Relaxed structures: PtPdSi2

One point defect at a time was put into PtPdSi2: Si vacancy (site 1 of 2); Pd vacancy. The perfect cell has 32 atoms. Its lattice was held, and the atoms relaxed.

A neutral Si vacancy (site 1 of 2) in PtPdSi2 (P21/m), 32-atom cell, relaxed in PBEsol (VASP):
31
Lattice="-5.5647 0 5.9795 5.5771 0 5.9912 -5.5709 7.0672 -0.0059" pbc="T T T"
Pd -5.574 6.182 1.126
Pt -2.78 2.689 1.807
Si 1.018 0.883 2.525
Si -4.527 4.441 2.504
Si -1.043 2.618 3.504
Si -6.614 6.216 3.498
Pt -2.823 0.883 4.066
Pt 2.814 0.883 4.17
Pt -2.774 4.403 4.176
Pd -0.003 0.883 4.816
Pd -5.557 4.426 4.825
Pd 0.014 4.408 4.83
Si -3.662 2.553 5.548
Si 1.786 2.65 5.513
Si -3.785 6.184 5.508
Si -9.233 6.281 5.542
Si 3.784 0.883 6.47
Si -1.793 4.349 6.476
Si -7.363 4.485 6.47
Pd -5.567 2.652 7.112
Pd -0.009 2.715 7.14
Pd -5.58 6.12 7.134
Pt -2.84 2.622 7.843
Pt -2.774 6.145 7.792
Pt -8.411 6.212 7.837
Si 0.982 0.883 8.428
Si -4.521 4.393 8.489
Si -1 2.642 9.422
Si -6.571 6.192 9.416
Pt -2.768 4.432 10.161
Pd 0.026 0.883 10.824

A neutral Pd vacancy in PtPdSi2 (P21/m), 32-atom cell, relaxed in PBEsol (VASP):
31
Lattice="-5.5647 0 5.9795 5.5771 0 5.9912 -5.5709 7.0672 -0.0059" pbc="T T T"
Pd -5.581 6.289 1.108
Pt -2.818 2.645 1.829
Si 1.037 0.883 2.514
Si -4.563 4.45 2.487
Si -1.001 2.706 3.464
Si -6.572 6.128 3.458
Pt -2.795 0.883 4.172
Pt 2.825 0.883 4.189
Pt -2.778 4.415 4.16
Pd 0.018 0.883 4.796
Pd -5.57 4.286 4.825
Pd 0 4.548 4.831
Si -3.784 2.632 5.475
Si 1.79 2.664 5.511
Si -9.355 6.202 5.47
Si -3.781 6.17 5.505
Si -1.768 0.883 6.444
Si 3.82 0.883 6.431
Si -7.357 4.402 6.466
Si -1.786 4.432 6.472
Pd -5.575 2.545 7.093
Pd -0.009 2.668 7.069
Pd -5.58 6.166 7.063
Pt -2.755 2.644 7.824
Pt -8.326 6.19 7.819
Pt -2.812 6.189 7.815
Si -4.556 4.384 8.472
Si 0.885 0.883 8.703
Si -0.935 2.46 9.495
Si -6.506 6.374 9.489
Pt -2.772 4.419 10.145
